Relaxed structures from a DFT study of La on Mg's site in MgF2 (P42/mnm)

They can include metastable forms and reference structures, such as a clean host or a free molecule. Learned potentials proposed many of the starting structures, and made any amorphous part.

A periodic cell (F52LaMg25, charge +1), relaxed in r2SCAN:
78
Lattice="9.2388 0 -3.0447 0 4.6194 -9.1341 4.6194 9.2388 0" pbc="T T T"
Mg 6.82 6.992 -10.56
F 10.147 8.276 -10.624
F 8.294 10.076 -10.647
Mg 11.449 11.431 -10.61
F 10.138 12.911 -10.629
F 8.2 5.628 -10.213
F 12.436 12.436 -9.151
Mg 4.606 4.63 -9.122
F 10.658 6.014 -9.144
F 1.657 6.117 -9.134
F 5.929 6.076 -9.078
F 3.292 7.909 -9.132
F 7.766 7.894 -9.088
Mg 9.215 9.197 -9.103
Mg 4.646 9.299 -9.137
F 10.591 10.591 -9.096
F 5.986 10.73 -9.13
F 7.785 12.509 -9.141
Mg 9.259 4.582 -8.931
F 12.961 10.171 -7.69
F 5.505 3.704 -7.625
F 3.725 5.544 -7.585
Mg 6.918 6.928 -7.573
Mg 11.534 6.928 -7.607
Mg 2.438 7.014 -7.561
F 10.13 8.302 -7.592
F 5.545 8.362 -7.627
F 3.693 10.144 -7.611
F 8.309 10.136 -7.611
Mg 6.968 11.548 -7.582
Mg 11.525 11.544 -7.623
F 8.323 5.53 -7.511
F 0.924 3.693 -7.415
F 3.246 3.214 -6.062
F 7.755 3.277 -6.111
Mg 4.621 4.625 -6.089
F 6.022 6.005 -6.071
F 10.612 5.961 -6.116
F 7.854 7.821 -6.064
Mg 9.219 9.229 -6.088
Mg 4.651 9.262 -6.133
F 6.06 10.628 -6.074
F 10.544 10.679 -6.126
Mg 9.211 4.58 -6.022
F 3.244 7.879 -6.035
F 12.827 10.248 -4.993
F 5.572 8.314 -4.651
Mg 2.341 2.286 -4.554
Mg 6.819 2.362 -4.643
F 3.702 5.556 -4.587
Mg 11.448 6.818 -4.6
Mg 6.95 6.901 -4.566
F 10.159 8.302 -4.581
F 0.905 3.645 -4.459
F 5.516 3.745 -4.522
F 10.153 3.65 -4.541
F 8.297 5.447 -4.503
F 8.385 10.154 -4.529
Mg 4.65 9.203 -3.226
F 3.256 3.26 -3.084
Mg 4.59 4.701 -3.061
La 9.032 0.227 -3.034
F 6.217 1.254 -3.037
F 1.457 1.373 -3.012
F 7.954 2.97 -3.031
Mg 9.224 4.537 -3.01
F 10.564 5.936 -3.036
F 6.021 6.032 -3.047
F 12.306 7.647 -3.037
F 3.213 7.806 -3.028
F 7.877 7.807 -3.05
Mg 9.267 9.189 -3.043
F 5.546 8.311 -1.695
F 3.805 0.954 -1.562
Mg 2.45 2.389 -1.561
F 5.525 3.77 -1.567
F 3.683 5.531 -1.525
Mg 6.962 6.911 -1.54

A periodic cell (F52LaMg25, charge -1), relaxed in r2SCAN:
78
Lattice="9.2388 0 -3.0447 0 4.6194 -9.1341 4.6194 9.2388 0" pbc="T T T"
Mg 6.774 6.871 -10.687
F 10.159 8.311 -10.601
F 8.324 10.126 -10.626
Mg 11.43 11.412 -10.602
F 10.033 12.768 -10.556
F 8.417 5.77 -10.16
F 12.419 12.455 -9.154
Mg 4.591 4.598 -9.128
F 5.943 6.029 -9.084
F 1.529 6.194 -9.115
F 3.3 7.892 -9.133
F 7.757 7.903 -9.097
Mg 9.196 9.19 -9.102
Mg 4.623 9.34 -9.133
F 10.612 10.562 -9.056
F 5.963 10.777 -9.108
F 7.766 12.493 -9.095
Mg 9.281 4.606 -8.922
F 12.975 10.158 -7.71
F 5.496 3.697 -7.624
F 3.711 5.543 -7.601
Mg 6.922 6.932 -7.628
Mg 2.395 6.998 -7.568
F 10.14 8.267 -7.616
F 5.543 8.369 -7.635
F 3.656 10.076 -7.551
F 8.314 10.136 -7.605
Mg 11.54 11.548 -7.593
Mg 6.953 11.551 -7.567
F 8.329 5.523 -7.495
F 0.923 3.658 -7.325
F 3.267 3.221 -6.057
F 7.742 3.273 -6.112
Mg 4.639 4.665 -6.102
F 10.636 5.917 -6.139
F 6.015 6.067 -6.11
F 7.83 7.826 -6.123
Mg 4.666 9.228 -6.126
Mg 9.236 9.184 -6.096
F 6.067 10.605 -6.07
F 10.582 10.618 -6.14
Mg 9.204 4.542 -6.02
F 1.511 5.978 -6.04
F 3.267 7.839 -6.039
F 8.43 1.151 -5.041
F 5.633 3.842 -4.677
F 10.074 8.137 -4.66
F 5.574 8.3 -4.651
Mg 2.381 2.276 -4.56
Mg 11.46 6.766 -4.599
Mg 6.995 6.926 -4.568
F 8.353 10.09 -4.605
Mg 6.773 2.218 -4.514
F 0.887 3.609 -4.468
F 10.154 3.664 -4.539
F 3.764 5.546 -4.544
F 8.335 5.484 -4.532
Mg 2.348 6.908 -4.534
Mg 4.688 9.229 -3.224
F 1.522 1.352 -3.066
F 3.157 3.316 -3.079
Mg 4.718 4.536 -3.06
F 6.078 6.002 -3.067
F 7.914 7.843 -3.065
La 8.873 0.123 -3.032
F 5.367 2.105 -3.016
F 7.886 3.109 -3.029
Mg 9.196 4.539 -3.008
F 10.566 5.893 -3.029
F 12.47 7.353 -3.032
F 3.209 7.837 -3.011
Mg 9.506 9.329 -3.046
F 5.551 8.276 -1.769
Mg 2.419 2.351 -1.554
F 3.691 5.458 -1.606
Mg 6.984 6.95 -1.56
F 3.702 0.864 -1.49
F 5.656 3.902 -1.413

A periodic cell (F52LaMg25, charge -3, atomic moments summing to 0.9 μB), relaxed in r2SCAN:
78
Lattice="9.2388 0 -3.0447 0 4.6194 -9.1341 4.6194 9.2388 0" pbc="T T T"
Mg 6.781 6.939 -10.667
F 10.142 8.313 -10.603
F 8.369 10.162 -10.639
Mg 11.504 11.593 -10.64
F 9.784 12.591 -10.451
F 8.424 5.887 -10.144
F 3.776 11.47 -9.161
Mg 4.561 4.619 -9.141
F 5.942 6.045 -9.065
F 1.514 6.119 -9.124
F 3.224 7.939 -9.134
F 7.749 7.988 -9.063
Mg 9.225 9.241 -9.109
Mg 4.474 9.53 -9.139
F 6.131 10.668 -9.091
Mg 9.239 4.636 -8.951
F 10.642 10.589 -9.049
F 12.452 12.474 -8.985
F 7.666 12.582 -9.047
F 12.976 10.142 -7.665
F 5.469 3.703 -7.63
F 3.71 5.569 -7.609
Mg 2.342 6.979 -7.601
Mg 6.881 6.994 -7.643
F 10.132 8.263 -7.635
F 5.465 8.389 -7.644
F 8.363 10.193 -7.593
Mg 11.537 11.54 -7.57
Mg 6.935 11.553 -7.556
F 8.342 5.598 -7.486
F 3.543 10.013 -7.384
F 0.909 3.617 -7.275
F 7.718 7.919 -6.153
F 3.263 3.213 -6.054
F 7.758 3.324 -6.139
Mg 4.626 4.676 -6.129
F 1.51 5.949 -6.053
F 10.667 5.923 -6.139
F 6.001 6.092 -6.126
Mg 4.636 9.186 -6.083
Mg 9.228 9.19 -6.1
F 6.073 10.564 -6.059
F 10.596 10.624 -6.132
Mg 9.238 4.579 -6.035
F 3.254 7.771 -6.046
F 8.472 1.256 -5.022
F 5.676 3.862 -4.776
F 9.861 7.951 -4.785
Mg 2.374 2.246 -4.565
F 3.763 5.48 -4.572
F 8.354 5.516 -4.553
Mg 6.987 6.931 -4.567
Mg 11.572 6.922 -4.573
F 5.551 8.286 -4.614
F 8.407 10.12 -4.595
Mg 6.818 2.244 -4.5
F 0.9 3.638 -4.487
F 10.137 3.659 -4.547
Mg 2.344 6.85 -4.55
F 3.254 7.821 -3.165
Mg 4.666 9.229 -3.155
F 1.521 1.316 -3.087
F 3.123 3.247 -3.095
Mg 4.762 4.389 -3.067
F 6.099 5.935 -3.068
F 7.86 7.833 -3.075
Mg 9.709 9.158 -3.057
F 5.42 2.327 -3.023
F 7.849 3.262 -3.014
Mg 9.249 4.599 -3.022
F 10.663 5.913 -3.042
La 13.305 9.22 -3.013
F 3.623 5.358 -1.804
F 5.557 8.237 -1.769
F 3.754 0.917 -1.512
Mg 2.379 2.311 -1.543
Mg 6.992 6.953 -1.545
F 5.598 3.928 -1.287

A periodic cell (F52LaMg25, charge -2, atomic moments summing to 0.5 μB), relaxed in r2SCAN:
78
Lattice="9.2388 0 -3.0447 0 4.6194 -9.1341 4.6194 9.2388 0" pbc="T T T"
Mg 6.817 6.95 -10.636
F 10.148 8.323 -10.602
F 8.344 10.145 -10.63
Mg 11.503 11.665 -10.629
F 9.798 12.652 -10.458
F 8.451 5.869 -10.2
Mg 4.508 9.483 -9.163
Mg 4.554 4.627 -9.11
F 5.952 6.042 -9.077
F 1.514 6.148 -9.107
F 3.249 7.925 -9.112
F 7.771 7.957 -9.058
Mg 9.235 9.243 -9.103
F 10.652 10.598 -9.078
F 6.052 10.726 -9.099
F 7.821 3.251 -8.954
F 7.677 12.569 -9.049
Mg 9.238 4.637 -8.944
F 12.958 10.131 -7.683
F 5.461 3.698 -7.609
F 3.707 5.574 -7.586
Mg 2.351 6.991 -7.579
Mg 6.886 6.98 -7.623
F 10.152 8.286 -7.619
F 5.486 8.393 -7.649
F 8.348 10.174 -7.591
Mg 11.517 11.531 -7.564
Mg 6.94 11.552 -7.554
F 8.317 5.573 -7.494
F 3.633 10.147 -7.491
F 0.927 3.646 -7.277
F 10.617 5.919 -6.178
F 7.744 3.282 -6.096
Mg 4.618 4.665 -6.105
F 6.003 6.07 -6.114
F 7.782 7.865 -6.118
Mg 4.628 9.233 -6.125
Mg 9.231 9.184 -6.086
F 6.076 10.572 -6.061
F 10.579 10.616 -6.114
F 3.262 3.208 -6.045
Mg 9.2 4.551 -6.043
F 1.504 5.979 -6.035
F 3.245 7.832 -6.049
F 13.015 10.378 -5.043
F 5.643 3.826 -4.725
F 10.058 8.07 -4.731
F 5.543 8.284 -4.653
Mg 2.363 2.243 -4.566
Mg 11.491 6.723 -4.632
Mg 6.969 6.915 -4.564
F 8.395 10.094 -4.57
Mg 6.816 2.232 -4.507
F 0.896 3.633 -4.48
F 10.151 3.678 -4.548
F 3.764 5.515 -4.55
F 8.352 5.506 -4.545
Mg 2.354 6.895 -4.543
Mg 4.683 9.22 -3.203
F 1.491 1.344 -3.074
F 3.174 3.205 -3.114
Mg 4.753 4.406 -3.069
F 6.08 5.954 -3.06
F 7.894 7.826 -3.098
F 5.465 2.183 -2.981
F 7.874 3.193 -3.023
Mg 9.238 4.588 -3.009
F 10.63 5.94 -3.021
F 3.224 7.814 -3.032
Mg 9.601 9.244 -3.014
La 13.422 9.221 -3.011
F 3.566 5.24 -1.776
F 5.598 8.271 -1.798
Mg 7.007 6.96 -1.55
F 3.728 0.905 -1.503
Mg 2.391 2.334 -1.542
F 5.637 3.93 -1.333
F 3.652 7.005 -0.291

A periodic cell (F52LaMg25, atomic moments summing to 0.5 μB), relaxed in r2SCAN:
78
Lattice="9.2388 0 -3.0447 0 4.6194 -9.1341 4.6194 9.2388 0" pbc="T T T"
La 9.239 4.623 -12.175
Mg 6.883 6.946 -10.625
F 10.155 8.31 -10.629
F 8.337 10.122 -10.631
Mg 11.433 11.451 -10.613
F 10.114 12.921 -10.626
F 8.225 5.587 -10.244
Mg 4.658 9.297 -9.161
Mg 4.606 4.649 -9.129
F 10.66 6.049 -9.132
F 5.938 6.077 -9.102
F 1.663 6.174 -9.138
F 3.294 7.935 -9.137
F 7.786 7.883 -9.106
Mg 9.221 9.198 -9.109
F 6.058 10.649 -9.142
F 10.598 10.596 -9.09
F 12.416 12.438 -9.137
F 7.826 12.494 -9.137
Mg 9.232 4.618 -8.933
F 12.956 10.183 -7.727
F 5.516 3.721 -7.634
F 3.725 5.555 -7.579
Mg 6.913 6.936 -7.602
Mg 2.42 7.029 -7.572
F 10.14 8.309 -7.596
F 5.536 8.355 -7.639
F 8.326 10.135 -7.615
F 3.703 10.171 -7.634
Mg 6.977 11.543 -7.588
Mg 11.523 11.552 -7.608
F 8.31 5.538 -7.498
F 1.007 3.653 -7.197
Mg 4.652 9.272 -6.159
F 3.303 3.183 -6.063
F 7.774 3.266 -6.104
Mg 4.639 4.619 -6.091
F 6.02 6.02 -6.087
F 10.617 5.968 -6.13
F 7.842 7.837 -6.093
F 3.246 7.889 -6.051
Mg 9.223 9.238 -6.09
F 6.089 10.592 -6.077
F 10.558 10.676 -6.118
Mg 9.211 4.585 -6.022
F 12.852 10.202 -4.987
F 5.553 8.319 -4.683
Mg 2.339 2.305 -4.573
Mg 6.885 2.315 -4.593
F 5.535 3.722 -4.566
F 3.722 5.549 -4.585
Mg 11.443 6.829 -4.609
Mg 2.312 6.928 -4.568
Mg 6.95 6.921 -4.579
F 10.138 8.303 -4.601
F 0.906 3.674 -4.455
F 10.158 3.685 -4.546
F 8.327 5.503 -4.542
F 8.346 10.137 -4.547
Mg 4.63 9.239 -3.251
F 3.264 3.261 -3.092
Mg 4.642 4.66 -3.072
F 6.076 5.976 -3.075
F 7.923 7.782 -3.078
Mg 9.257 9.208 -3.051
F 1.446 1.419 -3.042
F 6.038 1.363 -3.045
F 7.801 3.212 -3.039
Mg 9.203 4.562 -3.019
F 10.567 5.925 -3.043
F 12.207 7.679 -3.044
F 3.202 7.808 -3.05
F 5.634 8.27 -1.936
F 3.75 0.937 -1.556
Mg 2.432 2.407 -1.568
F 3.706 5.546 -1.553
Mg 6.979 6.912 -1.555
F 5.525 3.736 -1.549

A periodic cell (F52LaMg25, charge +1), relaxed in r2SCAN:
78
Lattice="9.2388 0 -3.0447 0 4.6194 -9.1341 4.6194 9.2388 0" pbc="T T T"
Mg 6.884 6.954 -10.62
F 10.176 8.31 -10.642
F 8.332 10.078 -10.613
Mg 11.414 11.448 -10.608
F 10.078 12.9 -10.614
F 8.296 5.562 -10.425
Mg 4.646 9.318 -9.157
F 12.419 12.469 -9.164
Mg 4.602 4.657 -9.128
F 10.657 6.044 -9.143
F 5.978 6.054 -9.115
F 1.597 6.183 -9.135
F 7.828 7.835 -9.117
F 3.302 7.922 -9.136
Mg 9.263 9.156 -9.108
F 10.604 10.59 -9.085
F 5.925 10.86 -9.138
F 7.694 12.573 -9.136
La 4.749 13.711 -9.136
Mg 9.229 4.639 -8.938
F 5.566 8.4 -7.662
F 12.962 10.202 -7.708
F 5.492 3.703 -7.64
F 3.717 5.553 -7.588
Mg 6.915 6.947 -7.6
Mg 2.429 7.034 -7.569
F 10.159 8.298 -7.584
F 8.341 10.11 -7.642
F 3.707 10.192 -7.628
Mg 11.527 11.564 -7.619
F 8.298 5.536 -7.519
Mg 7.037 11.506 -7.545
F 1.029 3.632 -7.225
F 7.795 3.234 -6.101
Mg 4.645 4.626 -6.086
F 6.016 6.029 -6.099
F 10.619 5.968 -6.138
F 7.848 7.842 -6.095
Mg 9.24 9.229 -6.085
Mg 4.658 9.275 -6.148
F 6.101 10.594 -6.067
F 10.605 10.648 -6.113
F 3.313 3.182 -6.05
Mg 9.213 4.585 -6.035
F 3.256 7.893 -6.05
F 12.92 10.181 -4.805
F 5.554 8.325 -4.66
Mg 2.345 2.306 -4.552
Mg 6.881 2.318 -4.6
F 5.551 3.727 -4.552
F 10.168 3.692 -4.556
F 3.731 5.555 -4.582
Mg 11.423 6.825 -4.612
Mg 2.328 6.928 -4.564
Mg 6.952 6.921 -4.592
F 10.143 8.304 -4.588
F 0.907 3.674 -4.479
F 8.316 5.48 -4.537
F 8.367 10.149 -4.544
Mg 4.62 9.259 -3.243
F 3.274 3.265 -3.08
Mg 4.64 4.671 -3.068
F 6.084 5.98 -3.074
F 7.929 7.781 -3.086
F 6.108 1.324 -3.034
F 1.438 1.412 -3.021
F 7.89 3.094 -3.041
Mg 9.216 4.545 -3.029
F 10.567 5.934 -3.04
F 12.21 7.707 -3.038
F 3.213 7.832 -3.023
Mg 9.263 9.216 -3.049
F 5.654 8.251 -1.906
Mg 2.429 2.418 -1.563
Mg 7.035 6.873 -1.593
F 3.749 0.947 -1.55
F 5.563 3.779 -1.534
F 3.71 5.568 -1.545

A periodic cell (F52LaMg25, charge +1), relaxed in r2SCAN:
78
Lattice="9.2388 0 -3.0447 0 4.6194 -9.1341 4.6194 9.2388 0" pbc="T T T"
Mg 6.85 6.976 -10.598
F 10.166 8.303 -10.635
F 8.312 10.078 -10.634
Mg 11.426 11.437 -10.612
F 10.108 12.909 -10.627
F 8.242 5.596 -10.321
F 10.656 6.033 -9.151
Mg 4.649 9.315 -9.153
F 12.425 12.453 -9.161
Mg 4.604 4.646 -9.131
F 5.952 6.068 -9.103
F 1.629 6.179 -9.139
F 3.305 7.921 -9.14
F 7.798 7.865 -9.108
Mg 9.238 9.178 -9.11
F 10.593 10.595 -9.092
F 5.958 10.794 -9.139
F 7.74 12.544 -9.143
Mg 9.241 4.613 -8.933
F 12.959 10.19 -7.705
F 5.498 3.709 -7.637
F 3.719 5.553 -7.593
Mg 6.914 6.941 -7.592
Mg 2.439 7.036 -7.568
F 10.145 8.302 -7.594
F 5.557 8.386 -7.649
F 8.323 10.123 -7.63
F 3.697 10.167 -7.622
Mg 7.004 11.526 -7.568
Mg 11.523 11.557 -7.624
F 8.305 5.533 -7.52
F 0.977 3.659 -7.319
F 3.281 3.199 -6.062
F 7.775 3.255 -6.11
Mg 4.631 4.629 -6.093
F 6.015 6.023 -6.091
F 10.609 5.968 -6.136
F 7.851 7.831 -6.085
Mg 9.229 9.229 -6.09
Mg 4.656 9.272 -6.146
F 6.081 10.612 -6.075
F 10.57 10.666 -6.124
Mg 9.209 4.584 -6.034
F 3.254 7.888 -6.044
F 12.865 10.214 -4.907
F 5.564 8.322 -4.66
Mg 2.342 2.297 -4.56
Mg 6.847 2.341 -4.623
F 10.165 3.681 -4.557
F 3.714 5.557 -4.59
Mg 11.429 6.818 -4.613
Mg 2.31 6.929 -4.569
Mg 6.951 6.913 -4.584
F 10.15 8.305 -4.588
F 0.907 3.662 -4.474
F 5.535 3.741 -4.546
F 8.304 5.465 -4.526
F 8.371 10.15 -4.543
Mg 4.632 9.233 -3.246
F 3.27 3.262 -3.092
Mg 4.617 4.688 -3.072
F 6.054 6.005 -3.068
F 7.903 7.795 -3.072
Mg 9.262 9.207 -3.051
La 9.202 0.045 -3.046
F 6.148 1.299 -3.039
F 1.444 1.398 -3.02
F 7.921 3.036 -3.042
Mg 9.217 4.54 -3.025
F 10.559 5.935 -3.042
F 12.255 7.662 -3.043
F 3.21 7.819 -3.032
F 5.601 8.278 -1.811
F 3.77 0.951 -1.559
Mg 2.445 2.415 -1.57
F 5.545 3.78 -1.556
Mg 7 6.891 -1.572
F 3.692 5.547 -1.544

A periodic cell (F128LaMg63, charge +1), relaxed in r2SCAN:
192
Lattice="-9.2388 -9.2388 0 9.2388 -9.2388 0 0 -9.2388 12.1788" pbc="T T T"
La -0.239 -18.238 0.004
F -1.267 -15.486 0.005
F 3.268 -15.211 0.005
Mg 0.04 -13.889 0.007
Mg -4.669 -13.806 0.005
F -3.229 -12.46 0.006
F 1.423 -12.492 0.005
F -1.384 -10.66 0.006
F 3.248 -10.665 0.006
F -6.092 -10.581 0.006
Mg 4.642 -9.28 0.005
Mg -4.605 -9.239 0.005
Mg 0.011 -9.248 0.006
F 6.225 -7.965 0.005
F -3.212 -7.84 0.006
F 1.419 -7.849 0.007
F -7.603 -7.738 0.004
F -1.394 -6.019 0.006
F 3.224 -6.007 0.005
Mg -4.607 -4.626 0.006
Mg 0.004 -4.624 0.006
F -3.257 -3.265 0.006
F 1.351 -3.141 0.005
F -1.507 -1.61 0.006
F 0.925 -14.811 1.541
F -3.739 -14.734 1.488
F -0.921 -13.009 1.499
F 3.724 -12.961 1.545
F -5.543 -12.93 1.534
Mg -2.299 -11.561 1.52
Mg 2.323 -11.565 1.525
F -3.714 -10.17 1.52
F 0.928 -10.166 1.508
F 5.563 -10.163 1.544
F -5.489 -8.315 1.545
F -0.9 -8.335 1.511
F 3.763 -8.319 1.5
Mg -2.298 -6.934 1.525
Mg 2.322 -6.933 1.52
F -3.703 -5.534 1.544
F 0.935 -5.516 1.52
F -0.918 -3.739 1.543
Mg -2.402 -16.084 1.623
Mg 2.435 -16.098 1.586
Mg 6.862 -11.664 1.585
Mg -6.923 -11.549 1.56
F -8.33 -10.149 1.713
F -1.032 -17.46 1.974
F -3.213 -12.47 3.037
F 1.408 -12.478 3.034
F -1.384 -10.658 3.027
F 3.235 -10.648 3.035
Mg 0.013 -9.248 3.011
F -3.21 -7.847 3.04
F 1.421 -7.85 3.027
F -1.389 -6.022 3.041
F 3.235 -6.022 3.037
F 1.427 -17.088 3.051
F -3.302 -17.018 3.102
F -1.459 -15.184 3.098
F 3.245 -15.247 3.115
Mg 0.004 -13.86 3.062
Mg 4.631 -13.867 3.074
Mg -4.627 -13.846 3.064
F -7.83 -12.464 3.073
F 6.01 -12.483 3.112
F 7.848 -10.668 3.057
F -6.009 -10.644 3.073
Mg -4.598 -9.252 3.059
Mg 4.614 -9.243 3.063
Mg 0.015 -4.634 3.059
Mg 0.025 -18.507 3.264
F 0.925 -10.163 4.519
F -0.904 -8.331 4.515
F 3.712 -17.582 4.575
Mg -2.32 -16.159 4.619
Mg 2.315 -16.183 4.609
F -3.714 -14.76 4.579
F 0.906 -14.793 4.571
F 5.539 -14.777 4.581
F -5.522 -12.952 4.579
F 3.715 -12.953 4.577
F -0.889 -12.94 4.576
F 8.345 -12.949 4.577
Mg -6.909 -11.567 4.604
Mg -2.299 -11.559 4.556
Mg 2.321 -11.561 4.558
Mg 6.942 -11.555 4.609
F -3.694 -10.159 4.571
F 5.553 -10.144 4.571
F 3.7 -8.348 4.579
Mg -2.304 -6.933 4.554
Mg 2.322 -6.934 4.557
F 0.922 -5.54 4.571
F 0.933 -19.412 4.693
F -0.913 -17.566 4.69
Mg 0.008 -9.243 5.997
F -1.391 -19.882 6.124
Mg -4.61 -18.488 6.097
F -3.223 -17.079 6.122
F 1.402 -17.089 6.123
F -6.012 -15.263 6.08
F -1.396 -15.253 6.12
F 3.224 -15.265 6.111
Mg -9.228 -13.867 6.095
Mg -4.613 -13.861 6.099
Mg 0.012 -13.866 6.096
Mg 4.623 -13.862 6.091
F -7.821 -12.482 6.116
F -3.21 -12.462 6.079
F 1.418 -12.48 6.075
F 6.026 -12.464 6.111
F -5.997 -10.657 6.116
F 3.243 -10.656 6.074
F -1.386 -10.641 6.067
Mg -4.611 -9.249 6.094
F -3.224 -7.841 6.069
F 1.406 -7.849 6.066
F -1.399 -6.013 6.069
Mg 0.005 -18.484 6.194
F 0.937 -10.169 7.497
F -0.91 -8.324 7.499
F -0.891 -22.181 7.615
Mg -2.302 -20.8 7.634
Mg 2.32 -20.8 7.632
F -3.695 -19.399 7.62
F -5.526 -17.582 7.615
F 3.698 -17.589 7.612
Mg -6.922 -16.181 7.581
Mg -2.302 -16.171 7.637
Mg 2.32 -16.175 7.634
Mg 6.919 -16.159 7.57
F -8.335 -14.794 7.619
F -3.697 -14.775 7.609
F 0.922 -14.78 7.62
F 5.522 -14.761 7.611
F -5.522 -12.952 7.614
F 3.715 -12.953 7.613
F -0.894 -12.948 7.613
Mg -2.295 -11.553 7.581
Mg 2.331 -11.565 7.587
F -3.686 -10.144 7.619
F 0.924 -19.404 7.671
F -0.905 -17.571 7.676
Mg 0.028 -9.266 8.927
Mg 0.003 -23.099 9.129
Mg -4.598 -18.49 9.132
Mg 4.614 -18.484 9.128
F -7.809 -17.087 9.137
F 5.937 -17.02 9.087
F -5.993 -15.245 9.075
F 7.779 -15.184 9.091
Mg -4.607 -13.866 9.116
Mg 0.015 -13.871 9.132
Mg 4.61 -13.847 9.126
F -3.227 -12.481 9.079
F 1.408 -12.463 9.117
F -1.389 -10.666 9.133
F 3.23 -10.642 9.118
F -3.214 -21.711 9.154
F 1.408 -21.718 9.157
F -1.385 -19.899 9.163
F 3.233 -19.888 9.155
Mg 0.011 -18.489 9.179
F -3.21 -17.085 9.15
F 1.419 -17.09 9.163
F -1.388 -15.261 9.151
F 3.234 -15.263 9.154
F 8.208 -17.458 10.214
F 0.91 -10.147 10.478
F 0.924 -24.048 10.65
F 3.725 -22.199 10.645
F 5.563 -19.402 10.647
F -5.488 -17.553 10.646
Mg -6.803 -16.096 10.603
Mg 6.836 -16.087 10.566
F -3.702 -14.772 10.647
F -0.918 -12.977 10.648
Mg -2.376 -11.663 10.606
Mg 2.316 -11.548 10.63
F -0.921 -22.248 10.693
Mg -2.301 -20.801 10.671
Mg 2.322 -20.803 10.665
F -3.715 -19.409 10.671
F 0.927 -19.405 10.682
F -0.901 -17.575 10.68
F 3.762 -17.558 10.69
Mg -2.298 -16.174 10.666
Mg 2.321 -16.174 10.671
F 0.934 -14.756 10.67
F 5.5 -14.735 10.701
F 3.695 -12.93 10.655
